Relaxed structures: V2RuCoSi2

Biaxial strain was applied to V2RuCoSi2 in the (0001) plane. Positive strain is tensile. Indices refer to the conventional cell of the ordered crystal (R-3m). The atoms and the rest of the lattice relaxed, so that the only stress is the imposed one.

V2RuCoSi2 (R-3m), -0.5% biaxial strain in the (0001) plane, relaxed in PBEsol (VASP):
{"group": "R-3m", "cell": {"a": 3.751, "c": 20.954}, "sites": [["Co", "3b", 0, 0, 0.5], ["Ru", "3a", 0, 0, 0], ["Si", "6c", 0, 0, 0.3861], ["V", "6c", 0, 0, 0.1218]]}

V2RuCoSi2 (R-3m), -1% biaxial strain in the (0001) plane, relaxed in PBEsol (VASP):
{"group": "R-3m", "cell": {"a": 3.732, "c": 21.076}, "sites": [["Co", "3b", 0, 0, 0.5], ["Ru", "3a", 0, 0, 0], ["Si", "6c", 0, 0, 0.3863], ["V", "6c", 0, 0, 0.1218]]}

V2RuCoSi2 (R-3m), -1.5% biaxial strain in the (0001) plane, relaxed in PBEsol (VASP):
{"group": "R-3m", "cell": {"a": 3.713, "c": 21.197}, "sites": [["Co", "3b", 0, 0, 0.5], ["Ru", "3a", 0, 0, 0], ["Si", "6c", 0, 0, 0.3866], ["V", "6c", 0, 0, 0.1217]]}

V2RuCoSi2 (R-3m), -1.5% biaxial strain in the (0001) plane, other dimensions held, relaxed in PBEsol (VASP):
{"group": "R-3m", "cell": {"a": 3.713, "c": 20.832}, "sites": [["Co", "3b", 0, 0, 0.5], ["Ru", "3a", 0, 0, 0], ["Si", "6c", 0, 0, 0.3862], ["V", "6c", 0, 0, 0.1218]]}
